Relaxed structures: Ba2PbSn3O9

Shear strain was applied to Ba2PbSn3O9 between [100] and [001]. The strain is the decrease of the right angle between them, in hundredths of a radian. Only the atoms relaxed in the strained cells.

Ba2PbSn3O9 (P4/mmm), unstable to distortion according to a learned potential, relaxed in PBE (VASP):
{"group": "P4/mmm", "cell": {"a": 4.162, "c": 12.477}, "sites": [["Ba", "2h", 0.5, 0.5, 0.1682], ["O", "1b", 0, 0, 0.5], ["O", "2f", 0, 0.5, 0], ["O", "2g", 0, 0, 0.1678], ["O", "4i", 0, 0.5, 0.3354], ["Pb", "1d", 0.5, 0.5, 0.5], ["Sn", "1a", 0, 0, 0], ["Sn", "2g", 0, 0, 0.3355]]}

Ba2PbSn3O9 (P4/mmm), +1.2% shear strain between [100] and [001], relaxed in PBE (VASP):
{"group": "P2/m", "cell": {"a": 4.163, "b": 4.162, "c": 12.477, "beta": 90.69}, "sites": [["Ba", "2n", 0.4996, 0.5, 0.8318], ["O", "1b", 0, 0.5, 0], ["O", "1c", 0, 0, 0.5], ["O", "1d", 0.5, 0, 0], ["O", "2m", 0.0004, 0, 0.1678], ["O", "2m", 0.499, 0, 0.6647], ["O", "2n", 0.0025, 0.5, 0.3353], ["Pb", "1h", 0.5, 0.5, 0.5], ["Sn", "1a", 0, 0, 0], ["Sn", "2m", 0.0011, 0, 0.3355]]}

Ba2PbSn3O9 (P4/mmm), +2.4% shear strain between [100] and [001], relaxed in PBE (VASP):
{"group": "P2/m", "cell": {"a": 4.163, "b": 4.162, "c": 12.478, "beta": 91.38}, "sites": [["Ba", "2n", 0.4991, 0.5, 0.8318], ["O", "1b", 0, 0.5, 0], ["O", "1c", 0, 0, 0.5], ["O", "1d", 0.5, 0, 0], ["O", "2m", 0.0007, 0, 0.1678], ["O", "2m", 0.498, 0, 0.6647], ["O", "2n", 0.0049, 0.5, 0.3353], ["Pb", "1h", 0.5, 0.5, 0.5], ["Sn", "1a", 0, 0, 0], ["Sn", "2m", 0.0021, 0, 0.3355]]}

Ba2PbSn3O9 (P4/mmm), +3.6% shear strain between [100] and [001], relaxed in PBE (VASP):
{"group": "P2/m", "cell": {"a": 4.163, "b": 4.162, "c": 12.479, "beta": 92.06}, "sites": [["Ba", "2n", 0.4987, 0.5, 0.8318], ["O", "1b", 0, 0.5, 0], ["O", "1c", 0, 0, 0.5], ["O", "1d", 0.5, 0, 0], ["O", "2m", 0.0011, 0, 0.1678], ["O", "2m", 0.497, 0, 0.6648], ["O", "2n", 0.0073, 0.5, 0.3353], ["Pb", "1h", 0.5, 0.5, 0.5], ["Sn", "1a", 0, 0, 0], ["Sn", "2m", 0.0032, 0, 0.3355]]}
